Relaxed structures: Ti2VPtN

Biaxial strain was applied to Ti2VPtN in the (110) plane. Positive strain is tensile. The atoms and the rest of the lattice relaxed, so that the only stress is the imposed one.

Ti2VPtN (P4/mmm), unstable to distortion according to a learned potential, relaxed in PBEsol (GPAW):
{"group": "P4/mmm", "cell": {"a": 4.093, "c": 3.839}, "sites": [["N", "1b", 0, 0, 0.5], ["Pt", "1c", 0.5, 0.5, 0], ["Ti", "2e", 0, 0.5, 0.5], ["V", "1a", 0, 0, 0]]}

Ti2VPtN (P4/mmm), unstable to distortion according to a learned potential, relaxed in rVV10 (Quantum ESPRESSO):
{"group": "P4/mmm", "cell": {"a": 4.159, "c": 3.881}, "sites": [["N", "1b", 0, 0, 0.5], ["Pt", "1c", 0.5, 0.5, 0], ["Ti", "2e", 0, 0.5, 0.5], ["V", "1a", 0, 0, 0]]}

Ti2VPtN (P4/mmm), unstable to distortion according to a learned potential, relaxed in OFR2 (VASP):
{"group": "P4/mmm", "cell": {"a": 4.105, "c": 3.831}, "sites": [["N", "1b", 0, 0, 0.5], ["Pt", "1c", 0.5, 0.5, 0], ["Ti", "2e", 0, 0.5, 0.5], ["V", "1a", 0, 0, 0]]}

Ti2VPtN (P4/mmm), unstable to distortion according to a learned potential, relaxed in vdW-DF-C09 (SIESTA):
{"group": "P4/mmm", "cell": {"a": 4.096, "c": 3.83}, "sites": [["N", "1b", 0, 0, 0.5], ["Pt", "1c", 0.5, 0.5, 0], ["Ti", "2e", 0, 0.5, 0.5], ["V", "1a", 0, 0, 0]]}

Ti2VPtN (P4/mmm), -0.5% biaxial strain in the (110) plane, relaxed in r2SCAN (VASP):
{"group": "Cmmm", "cell": {"a": 5.807, "b": 5.858, "c": 3.824}, "sites": [["N", "2d", 0, 0, 0.5], ["Pt", "2b", 0, 0.5, 0], ["Ti", "4f", 0.25, 0.25, 0.5], ["V", "2a", 0, 0, 0]]}

Ti2VPtN (P4/mmm), -0.5% biaxial strain in the (110) plane, relaxed in PBEsol (GPAW):
{"group": "Cmmm", "cell": {"a": 5.759, "b": 5.812, "c": 3.82}, "sites": [["N", "2d", 0, 0, 0.5], ["Pt", "2b", 0, 0.5, 0], ["Ti", "4f", 0.25, 0.25, 0.5], ["V", "2a", 0, 0, 0]]}

Ti2VPtN (P4/mmm), -0.5% biaxial strain in the (110) plane, relaxed in OFR2 (VASP):
{"group": "Cmmm", "cell": {"a": 5.777, "b": 5.828, "c": 3.812}, "sites": [["N", "2d", 0, 0, 0.5], ["Pt", "2b", 0, 0.5, 0], ["Ti", "4f", 0.25, 0.25, 0.5], ["V", "2a", 0, 0, 0]]}

Ti2VPtN (P4/mmm), -0.5% biaxial strain in the (110) plane, relaxed in vdW-DF-C09 (SIESTA):
{"group": "Cmmm", "cell": {"a": 5.764, "b": 5.817, "c": 3.811}, "sites": [["N", "2d", 0, 0, 0.5], ["Pt", "2b", 0, 0.5, 0], ["Ti", "4f", 0.25, 0.25, 0.5], ["V", "2a", 0, 0, 0]]}

Ti2VPtN (P4/mmm), -1% biaxial strain in the (110) plane, relaxed in r2SCAN (VASP):
{"group": "Cmmm", "cell": {"a": 5.777, "b": 5.88, "c": 3.805}, "sites": [["N", "2d", 0, 0, 0.5], ["Pt", "2b", 0, 0.5, 0], ["Ti", "4f", 0.25, 0.25, 0.5], ["V", "2a", 0, 0, 0]]}

Ti2VPtN (P4/mmm), -1% biaxial strain in the (110) plane, relaxed in PBEsol (GPAW):
{"group": "Cmmm", "cell": {"a": 5.731, "b": 5.836, "c": 3.801}, "sites": [["N", "2d", 0, 0, 0.5], ["Pt", "2b", 0, 0.5, 0], ["Ti", "4f", 0.25, 0.25, 0.5], ["V", "2a", 0, 0, 0]]}

Ti2VPtN (P4/mmm), -1% biaxial strain in the (110) plane, relaxed in OFR2 (VASP):
{"group": "Cmmm", "cell": {"a": 5.747, "b": 5.851, "c": 3.792}, "sites": [["N", "2d", 0, 0, 0.5], ["Pt", "2b", 0, 0.5, 0], ["Ti", "4f", 0.25, 0.25, 0.5], ["V", "2a", 0, 0, 0]]}

Ti2VPtN (P4/mmm), -1% biaxial strain in the (110) plane, relaxed in vdW-DF-C09 (SIESTA):
{"group": "Cmmm", "cell": {"a": 5.735, "b": 5.841, "c": 3.792}, "sites": [["N", "2d", 0, 0, 0.5], ["Pt", "2b", 0, 0.5, 0], ["Ti", "4f", 0.25, 0.25, 0.5], ["V", "2a", 0, 0, 0]]}

Ti2VPtN (P4/mmm), -1.5% biaxial strain in the (110) plane, relaxed in r2SCAN (VASP):
{"group": "Cmmm", "cell": {"a": 5.748, "b": 5.902, "c": 3.785}, "sites": [["N", "2d", 0, 0, 0.5], ["Pt", "2b", 0, 0.5, 0], ["Ti", "4f", 0.25, 0.25, 0.5], ["V", "2a", 0, 0, 0]]}

Ti2VPtN (P4/mmm), -1.5% biaxial strain in the (110) plane, relaxed in PBEsol (GPAW):
{"group": "Cmmm", "cell": {"a": 5.702, "b": 5.86, "c": 3.782}, "sites": [["N", "2d", 0, 0, 0.5], ["Pt", "2b", 0, 0.5, 0], ["Ti", "4f", 0.25, 0.25, 0.5], ["V", "2a", 0, 0, 0]]}

Ti2VPtN (P4/mmm), -1.5% biaxial strain in the (110) plane, relaxed in rVV10 (Quantum ESPRESSO):
{"group": "Cmmm", "cell": {"a": 5.794, "b": 5.955, "c": 3.822}, "sites": [["N", "2d", 0, 0, 0.5], ["Pt", "2b", 0, 0.5, 0], ["Ti", "4f", 0.25, 0.25, 0.5], ["V", "2a", 0, 0, 0]]}

Ti2VPtN (P4/mmm), -1.5% biaxial strain in the (110) plane, relaxed in OFR2 (VASP):
{"group": "Cmmm", "cell": {"a": 5.718, "b": 5.875, "c": 3.773}, "sites": [["N", "2d", 0, 0, 0.5], ["Pt", "2b", 0, 0.5, 0], ["Ti", "4f", 0.25, 0.25, 0.5], ["V", "2a", 0, 0, 0]]}

Ti2VPtN (P4/mmm), -1.5% biaxial strain in the (110) plane, relaxed in vdW-DF-C09 (SIESTA):
{"group": "Cmmm", "cell": {"a": 5.706, "b": 5.865, "c": 3.773}, "sites": [["N", "2d", 0, 0, 0.5], ["Pt", "2b", 0, 0.5, 0], ["Ti", "4f", 0.25, 0.25, 0.5], ["V", "2a", 0, 0, 0]]}

Ti2VPtN (P4/mmm), -1.5% biaxial strain in the (110) plane, other dimensions held, relaxed in r2SCAN (VASP):
{"group": "Cmmm", "cell": {"a": 5.748, "b": 5.836, "c": 3.785}, "sites": [["N", "2d", 0, 0, 0.5], ["Pt", "2b", 0, 0.5, 0], ["Ti", "4f", 0.25, 0.25, 0.5], ["V", "2a", 0, 0, 0]]}

Ti2VPtN (P4/mmm), -1.5% biaxial strain in the (110) plane, other dimensions held, relaxed in PBEsol (GPAW):
{"group": "Cmmm", "cell": {"a": 5.702, "b": 5.788, "c": 3.782}, "sites": [["N", "2d", 0, 0, 0.5], ["Pt", "2b", 0, 0.5, 0], ["Ti", "4f", 0.25, 0.25, 0.5], ["V", "2a", 0, 0, 0]]}

Ti2VPtN (P4/mmm), -1.5% biaxial strain in the (110) plane, other dimensions held, relaxed in OFR2 (VASP):
{"group": "Cmmm", "cell": {"a": 5.718, "b": 5.806, "c": 3.773}, "sites": [["N", "2d", 0, 0, 0.5], ["Pt", "2b", 0, 0.5, 0], ["Ti", "4f", 0.25, 0.25, 0.5], ["V", "2a", 0, 0, 0]]}

Ti2VPtN (P4/mmm), -1.5% biaxial strain in the (110) plane, other dimensions held, relaxed in vdW-DF-C09 (SIESTA):
{"group": "Cmmm", "cell": {"a": 5.706, "b": 5.793, "c": 3.773}, "sites": [["N", "2d", 0, 0, 0.5], ["Pt", "2b", 0, 0.5, 0], ["Ti", "4f", 0.25, 0.25, 0.5], ["V", "2a", 0, 0, 0]]}
